Relaxed structures: NpCuPO

A uniaxial stress strained NpCuPO along [001]. Positive strain is tensile. The atoms and the rest of the lattice relaxed, so that the only stress is the imposed one.

NpCuPO (P4/nmm), spin-polarized, relaxed in PBEsol (VASP):
{"group": "P4/nmm", "origin": 2, "cell": {"a": 3.711, "c": 8.063}, "sites": [["Cu", "2a", 0.25, 0.75, 0], ["Np", "2c", 0.25, 0.25, 0.6615], ["O", "2b", 0.25, 0.75, 0.5], ["P", "2c", 0.25, 0.25, 0.1772]]}

NpCuPO (P4/nmm), +0.8% uniaxial strain along [001], spin-polarized, relaxed in PBEsol (VASP):
{"group": "P4/nmm", "origin": 2, "cell": {"a": 3.702, "c": 8.128}, "sites": [["Cu", "2a", 0.25, 0.75, 0], ["Np", "2c", 0.25, 0.25, 0.6613], ["O", "2b", 0.25, 0.75, 0.5], ["P", "2c", 0.25, 0.25, 0.1772]]}

NpCuPO (P4/nmm), +1.6% uniaxial strain along [001], spin-polarized, relaxed in PBEsol (VASP):
{"group": "P4/nmm", "origin": 2, "cell": {"a": 3.693, "c": 8.193}, "sites": [["Cu", "2a", 0.25, 0.75, 0], ["Np", "2c", 0.25, 0.25, 0.661], ["O", "2b", 0.25, 0.75, 0.5], ["P", "2c", 0.25, 0.25, 0.1772]]}

NpCuPO (P4/nmm), +2.4% uniaxial strain along [001], spin-polarized, relaxed in PBEsol (VASP):
{"group": "P4/nmm", "origin": 2, "cell": {"a": 3.685, "c": 8.258}, "sites": [["Cu", "2a", 0.25, 0.75, 0], ["Np", "2c", 0.25, 0.25, 0.6607], ["O", "2b", 0.25, 0.75, 0.5], ["P", "2c", 0.25, 0.25, 0.1772]]}

NpCuPO (P4/nmm), +2.4% uniaxial strain along [001], other dimensions held, spin-polarized, relaxed in PBEsol (VASP):
{"group": "P4/nmm", "origin": 2, "cell": {"a": 3.711, "c": 8.258}, "sites": [["Cu", "2a", 0.25, 0.75, 0], ["Np", "2c", 0.25, 0.25, 0.6598], ["O", "2b", 0.25, 0.75, 0.5], ["P", "2c", 0.25, 0.25, 0.1766]]}
